Computed properties of Hg2P3 (C2/m)

Hg2P3 was derived from Au2P3 (C2/m) by replacing Au by Hg.

GPAW relaxed the cell in PBEsol, with GPAW's PBE PAW data sets, plane waves to 550 eV, Gaussian smearing of 0.1 eV. A copy was also relaxed with the machine-learned potential SevenNet-0.

Computing times, on virtual CPUs of a shared server
Method | k-points | One run
PBEsol (GPAW) | 6×6×7 | 3.4 min on 8 CPUs
TPSS (VASP) | 6×6×7 | not given
SevenNet-0 | n/a | under 1 s on 1 CPU
One run is the wall time to compute the 10-atom cell from scratch, at fixed geometry with those k-points, plus any analysis of its bands, orbitals and charges, which differs between methods.

The cell's proportions changed by 44% as it relaxed. A machine-learned potential finds that this structure, once disturbed, distorts and gains at least 11 meV per atom. The density of states is a broadened average over interpolated bands, and can be 20% or more from the value at the Fermi level itself. The formation energy's elemental references include orthorhombic P.

The crystal is monoclinic (C2/m). Its primitive cell in fractional coordinates:
a, b, c = 10.1, 10.1, 4.34 Å; α, β, γ = 94.94°, 94.94°, 147.32°
P 0.3126 0.3126 0.5301
P 0.6874 0.6874 0.4699
P 0.5542 0.7593 0.2274
P 0.2407 0.4458 0.7726
P 0.7593 0.5542 0.2274
P 0.4458 0.2407 0.7726
Hg 0.094 0.906 0
Hg 0.906 0.094 0
Hg 0.5 0 0.5
Hg 0 0.5 0.5

At 0 K, SevenNet-0 finds almost no stiffness against one strain. In PBEsol it is unstable against its elements.

Property | Method and value
Formation energy (eV/atom) | PBEsol gives 0.078, SevenNet-0 gives 0.038
Volume per atom (Å³) | PBEsol gives 22.75, SevenNet-0 gives 25.66
Density of states at E_F (states/eV per atom) | PBEsol gives 0.17

It has no band gap in PBEsol, and the states at the Fermi level are mainly P p, Hg s and Hg p.